Relaxed structures: GeSiC2

In GeSiC2, one Ge atom in 8 was replaced by In or Bi. All runs used one cell of 32 atoms, in which the atoms and the lattice relaxed.

GeSiC2 (P-4m2), relaxed in PBE (GPAW):
{"group": "P-4m2", "cell": {"a": 3.185, "c": 4.498}, "sites": [["C", "2g", 0, 0.5, 0.7351], ["Ge", "1a", 0, 0, 0], ["Si", "1c", 0.5, 0.5, 0.5]]}

In substituting for Ge in GeSiC2 (P-4m2), 1 in 8, spin-polarized, relaxed in PBE (GPAW):
{"group": "I-42m", "cell": {"a": 9.051, "c": 9.093}, "sites": [["C", "8i", 0.1239, 0.1239, 0.6323], ["C", "8i", 0.1347, 0.1347, 0.1439], ["C", "16j", 0.1229, 0.3745, 0.8693], ["Ge", "2b", 0, 0, 0.5], ["Ge", "4c", 0, 0.5, 0], ["Ge", "8i", 0.2493, 0.2493, 0.5005], ["In", "2a", 0, 0, 0], ["Si", "16j", 0.0016, 0.2516, 0.252]]}

Bi substituting for Ge in GeSiC2 (P-4m2), 1 in 8, relaxed in PBE (GPAW):
{"group": "I-42m", "cell": {"a": 9.07, "c": 9.125}, "sites": [["Bi", "2a", 0, 0, 0], ["C", "8i", 0.1235, 0.1235, 0.6328], ["C", "8i", 0.1368, 0.1368, 0.1447], ["C", "16j", 0.123, 0.3746, 0.8692], ["Ge", "2b", 0, 0, 0.5], ["Ge", "4c", 0, 0.5, 0], ["Ge", "8i", 0.2463, 0.2463, 0.4995], ["Si", "16j", 0, 0.2537, 0.7462]]}
